Relaxed structures: Ti4MoCu3

In Ti4MoCu3, every Mo atom was replaced by Nb or W. Each began in the structure of Ti4MoCu3, and the atoms and the lattice relaxed within its symmetry.

Ti4NbCu3 (P4/mmm), spin-polarized, unstable to distortion according to a learned potential, relaxed in PBEsol (VASP):
{"group": "P4/mmm", "cell": {"a": 3.116, "c": 12.141}, "sites": [["Cu", "1d", 0.5, 0.5, 0.5], ["Cu", "2h", 0.5, 0.5, 0.2565], ["Nb", "1c", 0.5, 0.5, 0], ["Ti", "2g", 0, 0, 0.1333], ["Ti", "2g", 0, 0, 0.3804]]}

Ti4WCu3 (P4/mmm), spin-polarized, relaxed in PBEsol (VASP):
{"group": "P4/mmm", "cell": {"a": 3.113, "c": 11.964}, "sites": [["Cu", "1d", 0.5, 0.5, 0.5], ["Cu", "2h", 0.5, 0.5, 0.2528], ["Ti", "2g", 0, 0, 0.1256], ["Ti", "2g", 0, 0, 0.3775], ["W", "1c", 0.5, 0.5, 0]]}
